Relaxed structures: Li2BaTiO4

In Li2BaTiO4, every Ti atom was replaced by Zr, Sn or Hf. Each began in the structure of Li2BaTiO4, and the atoms and the lattice relaxed within its symmetry.

Li2BaTiO4 (I-42m), relaxed in PBEsol+U (VASP):
{"group": "I-42m", "cell": {"a": 5.443, "c": 7.14}, "sites": [["Ba", "2a", 0, 0, 0], ["Li", "4d", 0, 0.5, 0.25], ["O", "8i", 0.1936, 0.1936, 0.3441], ["Ti", "2b", 0, 0, 0.5]]}

Li2BaZrO4 (I-42m), relaxed in PBEsol (our DFT code):
{"group": "I-42m", "cell": {"a": 5.537, "c": 7.2}, "sites": [["Ba", "2a", 0, 0, 0], ["Li", "4d", 0, 0.5, 0.25], ["O", "8i", 0.2023, 0.2023, 0.3365], ["Zr", "2b", 0, 0, 0.5]]}

Li2BaZrO4 (I-42m), relaxed in r2SCAN (our DFT code):
{"group": "I-42m", "cell": {"a": 5.569, "c": 7.273}, "sites": [["Ba", "2a", 0, 0, 0], ["Li", "4d", 0, 0.5, 0.25], ["O", "8i", 0.2013, 0.2013, 0.3373], ["Zr", "2b", 0, 0, 0.5]]}

Li2BaHfO4 (I-42m), relaxed in PBEsol (our DFT code):
{"group": "I-42m", "cell": {"a": 5.525, "c": 7.207}, "sites": [["Ba", "2a", 0, 0, 0], ["Hf", "2b", 0, 0, 0.5], ["Li", "4d", 0, 0.5, 0.25], ["O", "8i", 0.2013, 0.2013, 0.3382]]}

Li2BaHfO4 (I-42m), relaxed in r2SCAN (our DFT code):
{"group": "I-42m", "cell": {"a": 5.554, "c": 7.278}, "sites": [["Ba", "2a", 0, 0, 0], ["Hf", "2b", 0, 0, 0.5], ["Li", "4d", 0, 0.5, 0.25], ["O", "8i", 0.2001, 0.2001, 0.3391]]}

Li2BaHfO4 (I-42m), relaxed in PBEsol+U (VASP):
{"group": "I-42m", "cell": {"a": 5.526, "c": 7.196}, "sites": [["Ba", "2a", 0, 0, 0], ["Hf", "2b", 0, 0, 0.5], ["Li", "4d", 0, 0.5, 0.25], ["O", "8i", 0.2011, 0.2011, 0.3383]]}

Li2BaHfO4 (I-42m), held on the lattice of Li2BaTiO4, relaxed in HSE06 (our DFT code):
{"group": "I-42m", "cell": {"a": 5.428, "c": 7.198}, "sites": [["Ba", "2a", 0, 0, 0], ["Hf", "2b", 0, 0, 0.5], ["Li", "4d", 0, 0.5, 0.25], ["O", "8i", 0.2025, 0.2025, 0.3368]]}

Li2BaHfO4 (I-42m), held on the lattice of Li2BaTiO4, relaxed in PBEsol (our DFT code):
{"group": "I-42m", "cell": {"a": 5.412, "c": 7.111}, "sites": [["Ba", "2a", 0, 0, 0], ["Hf", "2b", 0, 0, 0.5], ["Li", "4d", 0, 0.5, 0.25], ["O", "8i", 0.203, 0.203, 0.3346]]}

Li2BaHfO4 (I-42m), held on the lattice of Li2BaTiO4, relaxed in r2SCAN (our DFT code):
{"group": "I-42m", "cell": {"a": 5.44, "c": 7.185}, "sites": [["Ba", "2a", 0, 0, 0], ["Hf", "2b", 0, 0, 0.5], ["Li", "4d", 0, 0.5, 0.25], ["O", "8i", 0.2018, 0.2018, 0.3357]]}
